Crystal record: Ti3Ir2PdZnIn2 (Amm2)

This crystal was derived from Zr3Ir2PdZnIn2 (Amm2) by replacing Zr by Ti.

Method
We optimised the atoms and lattice with plane-wave r2SCAN in VASP, keeping the symmetry. For comparison we relaxed it with PBEsol (VASP) and the machine-learned potential MACE-MPA-0.

Computing times, on virtual CPUs of a shared Intel Xeon server
Method | k-points | One run
r2SCAN (VASP) | 10×5×5 | not given
r2SCAN (GPAW) | 10×5×5 | 6 min on 8 CPUs
PBEsol (VASP) | 10×5×5 | not given
MACE-MPA-0 | n/a | under 1 s on 1 CPU
One run is the wall time to compute the 9-atom cell from scratch, at fixed geometry with those k-points, plus any analysis of its bands, orbitals and charges, which differs between methods.

The density of states is a broadened average over interpolated bands, and can be 20% or more from the value at the Fermi level itself.

Structure
{"space_group": "Amm2 (No. 38)", "abc_angstrom": [3.048, 12.956, 7.505], "angles": [90, 90, 90], "sites": [["Zn", "2b", 0.5, 0, 0.2902], ["Ti", "2a", 0, 0, 0.9938], ["Ti", "4d", 0, 0.1893, 0.3742], ["Pd", "2a", 0, 0, 0.5561], ["In", "4e", 0.5, 0.3622, 0.2247], ["Ir", "4e", 0.5, 0.1649, 0.0882]]}

Stability
At 0 K, MACE-MPA-0 finds no imaginary vibration in a supercell of 36 atoms.

Properties
Method | Formation energy (eV/atom) | Volume per atom (Å³) | Bulk modulus (GPa) | Density of states at E_F (states/eV per atom)
r2SCAN | −0.618 | 16.46 | n/a | 0.49
PBEsol | −0.549 | 16.08 | n/a | 0.60
MACE-MPA-0 | −0.524 | 16.60 | 139 | n/a

It has no band gap in r2SCAN.